Relaxed structures: Zn2InAl3O8

In Zn2InAl3O8, one In atom in 4 was replaced by Ge or Cd. All runs used one cell of 56 atoms, in which the atoms and the lattice relaxed.

Zn2InAl3O8 (R-3m), relaxed in r2SCAN+rVV10:
{"group": "R-3m", "cell": {"a": 5.77, "c": 14.786}, "sites": [["Al", "9e", 0, 0.5, 0], ["In", "3b", 0, 0, 0.5], ["O", "6c", 0, 0, 0.2624], ["O", "18h", 0.0234, 0.5117, 0.2641], ["Zn", "6c", 0, 0, 0.1247]]}

Ge substituting for In in Zn2InAl3O8 (R-3m), 1 in 4, relaxed in r2SCAN:
{"group": "R-3m", "cell": {"a": 11.559, "c": 14.725}, "sites": [["Al", "18f", 0, 0.25, 0], ["Al", "18h", 0.0836, 0.1671, 0.663], ["Ge", "3b", 0, 0, 0.5], ["In", "9d", 0, 0.5, 0.5], ["O", "6c", 0, 0, 0.2695], ["O", "18h", 0.0005, 0.5003, 0.7378], ["O", "18h", 0.0729, 0.1458, 0.416], ["O", "18h", 0.0893, 0.1787, 0.9305], ["O", "36i", 0.0105, 0.2532, 0.7333], ["Zn", "6c", 0, 0, 0.1266], ["Zn", "18h", 0.0016, 0.5008, 0.8743]]}

Ge substituting for In in Zn2InAl3O8 (R-3m), 1 in 4, relaxed in PBEsol:
{"group": "R-3m", "cell": {"a": 11.579, "c": 14.72}, "sites": [["Al", "18f", 0, 0.25, 0], ["Al", "18h", 0.0836, 0.1671, 0.6633], ["Ge", "3b", 0, 0, 0.5], ["In", "9d", 0, 0.5, 0.5], ["O", "6c", 0, 0, 0.2686], ["O", "18h", 0.0005, 0.5002, 0.7379], ["O", "18h", 0.0732, 0.1463, 0.4156], ["O", "18h", 0.089, 0.1781, 0.9304], ["O", "36i", 0.01, 0.253, 0.7336], ["Zn", "6c", 0, 0, 0.1269], ["Zn", "18h", 0.0015, 0.5007, 0.874]]}

Ge substituting for In in Zn2InAl3O8 (R-3m), 1 in 4, relaxed in r2SCAN+rVV10:
{"group": "R-3m", "cell": {"a": 11.53, "c": 14.696}, "sites": [["Al", "18f", 0, 0.2499, 0], ["Al", "18h", 0.0836, 0.1672, 0.663], ["Ge", "3b", 0, 0, 0.5], ["In", "9d", 0, 0.5, 0.5], ["O", "6c", 0, 0, 0.2694], ["O", "18h", 0.0005, 0.5003, 0.7378], ["O", "18h", 0.073, 0.1459, 0.416], ["O", "18h", 0.0892, 0.1784, 0.9305], ["O", "36i", 0.0103, 0.253, 0.7333], ["Zn", "6c", 0, 0, 0.1272], ["Zn", "18h", 0.0016, 0.5008, 0.8741]]}

Cd substituting for In in Zn2InAl3O8 (R-3m), 1 in 4, spin-polarized, relaxed in r2SCAN:
{"group": "R-3m", "cell": {"a": 11.564, "c": 14.842}, "sites": [["Al", "18f", 0, 0.25, 0], ["Al", "18h", 0.0831, 0.1663, 0.6672], ["Cd", "3b", 0, 0, 0.5], ["In", "9d", 0, 0.5, 0.5], ["O", "6c", 0, 0, 0.2612], ["O", "18h", 0.0003, 0.5002, 0.2627], ["O", "18h", 0.0784, 0.1568, 0.3991], ["O", "18h", 0.0894, 0.1787, 0.9309], ["O", "36i", 0.0118, 0.2563, 0.7363], ["Zn", "6c", 0, 0, 0.1242], ["Zn", "18h", 0.0013, 0.5007, 0.1249]]}

Cd substituting for In in Zn2InAl3O8 (R-3m), 1 in 4, spin-polarized, relaxed in PBEsol:
{"group": "R-3m", "cell": {"a": 11.582, "c": 14.828}, "sites": [["Al", "18f", 0, 0.25, 0], ["Al", "18h", 0.0831, 0.1662, 0.667], ["Cd", "3b", 0, 0, 0.5], ["In", "9d", 0, 0.5, 0.5], ["O", "6c", 0, 0, 0.2612], ["O", "18h", 0.0002, 0.5001, 0.2625], ["O", "18h", 0.0786, 0.1572, 0.3995], ["O", "18h", 0.0891, 0.1782, 0.9308], ["O", "36i", 0.0114, 0.256, 0.7364], ["Zn", "6c", 0, 0, 0.1246], ["Zn", "18h", 0.0013, 0.5007, 0.1252]]}

Cd substituting for In in Zn2InAl3O8 (R-3m), 1 in 4, spin-polarized, relaxed in r2SCAN+rVV10:
{"group": "R-3m", "cell": {"a": 11.534, "c": 14.812}, "sites": [["Al", "18f", 0, 0.2501, 0], ["Al", "18h", 0.0831, 0.1663, 0.6672], ["Cd", "3b", 0, 0, 0.5], ["In", "9d", 0, 0.5, 0.5], ["O", "6c", 0, 0, 0.2611], ["O", "18h", 0.0003, 0.5002, 0.2626], ["O", "18h", 0.0785, 0.157, 0.3992], ["O", "18h", 0.0892, 0.1785, 0.9309], ["O", "36i", 0.0116, 0.2562, 0.7364], ["Zn", "6c", 0, 0, 0.1245], ["Zn", "18h", 0.0014, 0.5007, 0.1253]]}
